Relaxed structures: TaPtSe4

In TaPtSe4 at 6 GPa, every Se atom was replaced by S or Te. Each began in the structure of TaPtSe4, and the atoms and the lattice relaxed at 6 GPa within its symmetry.

TaPtS4 (P2/m), at 6 GPa, relaxed in PBE+D3(BJ) (GPAW):
{"group": "P2/m", "cell": {"a": 5.141, "b": 3.435, "c": 5.838, "beta": 91.0}, "sites": [["Pt", "1a", 0, 0, 0], ["S", "2m", 0.2853, 0, 0.6706], ["S", "2n", 0.2683, 0.5, 0.165], ["Ta", "1f", 0, 0.5, 0.5]]}

TaPtTe4 (P2/m), at 6 GPa, relaxed in PBE+D3(BJ) (GPAW):
{"group": "P2/m", "cell": {"a": 5.556, "b": 3.732, "c": 6.85, "beta": 91.31}, "sites": [["Pt", "1a", 0, 0, 0], ["Ta", "1f", 0, 0.5, 0.5], ["Te", "2m", 0.2927, 0, 0.3307], ["Te", "2n", 0.2682, 0.5, 0.8378]]}
